Orthorhombic HfNb2MoS8 from first principles

HfNb2MoS8 was modelled from ZrNb2MoS8 (Imm2; itself made from MoS2 by substitution) by replacing Zr by Hf.

How was it computed?
VASP relaxed the cell in r2SCAN+D3(BJ), with PBE PAW potentials (S, Nb_sv, Mo_sv, Hf_pv), a 450 eV cutoff, Gaussian smearing of 0.1 eV.

Computing times, on virtual CPUs of a shared Intel Xeon server
Method | k-points | One run
r2SCAN+D3(BJ) (VASP) | 9×9×9 | 3.4 min on 12 CPUs
One run is the wall time to compute the 12-atom cell from scratch, at fixed geometry with those k-points, plus any analysis of its bands, orbitals and charges, which differs between methods.

The formation energy's elemental references include the S8 molecule. The density of states is a broadened average over interpolated bands, and can be 20% or more from the value at the Fermi level itself.

Where are the atoms?
The crystal is orthorhombic (Imm2). Its primitive cell in fractional coordinates:
a, b, c = 3.32, 5.816, 12.633 Å; α, β, γ = 76.69°, 97.55°, 90°
S 0.9374 0.7441 0.8748
S 0.3135 0.0199 0.6271
S 0.0626 0.6189 0.1252
S 0.1864 0.1475 0.3728
S 0.4354 0.2198 0.8709
S 0.8136 0.5203 0.6272
S 0.5646 0.0907 0.1291
S 0.6865 0.6469 0.3729
Hf 0 0.3273 0
Nb 0.7499 0.9162 0.4998
Nb 0.2501 0.416 0.5002
Mo 0.5 0.8324 0

What does the calculation predict?
Property | r2SCAN+D3(BJ)
Formation energy (eV/atom) | −1.245
Volume per atom (Å³) | 19.60
Density of states within 0.4 eV of E_F (states/eV per atom) | 0.60

It has no band gap in r2SCAN+D3(BJ), and the states at the Fermi level are mainly Nb d and S p.